Trigonal VPbSSe3 from first principles

This crystal was built from VSnSSe3 (P3m1; itself made from SnSe2 by substitution) by replacing Sn by Pb.

We optimised the atoms and lattice with plane-wave PBE+D3(BJ) in GPAW, keeping the symmetry.

Computing times, on virtual CPUs of a shared server
Method | k-points | One run
PBE+D3(BJ) (GPAW) | 12×12×3 | 2.5 min on 4 CPUs
r2SCAN+rVV10 (VASP) | 12×12×3 | not given
One run is the wall time to compute the 6-atom cell from scratch, at fixed geometry with those k-points, plus any analysis of its bands, orbitals and charges, which differs between methods.

A machine-learned potential finds that this structure, once disturbed, distorts and gains at least 15 meV per atom. The density of states is a broadened average over interpolated bands, and can be 20% or more from the value at the Fermi level itself. The formation energy's elemental references include the S8 molecule. The spins were started parallel, and another order may lie lower.

data_VPbSSe3
_symmetry_space_group_name_H-M 'P3m1'
_symmetry_Int_Tables_number 156
_cell_length_a 3.679
_cell_length_b 3.679
_cell_length_c 11.319
_cell_angle_alpha 90
_cell_angle_beta 90
_cell_angle_gamma 120
loop_
_atom_site_label
_atom_site_fract_x
_atom_site_fract_y
_atom_site_fract_z
S1 0.3333 0.6667 0.3498
V1 0 0 0.0034
Se1 0.6667 0.3333 0.6489
Se2 0.3333 0.6667 0.8786
Se3 0.6667 0.3333 0.1273
Pb1 0 0 0.4919

Property | PBE+D3(BJ)
Formation energy (eV/atom) | −0.286
Spin moment per atom (μB) | 0.19
Volume per atom (Å³) | 22.11
Density of states at E_F (states/eV per atom) | 0.59

It has no band gap in PBE+D3(BJ), and the states at the Fermi level are mainly V d and Se p.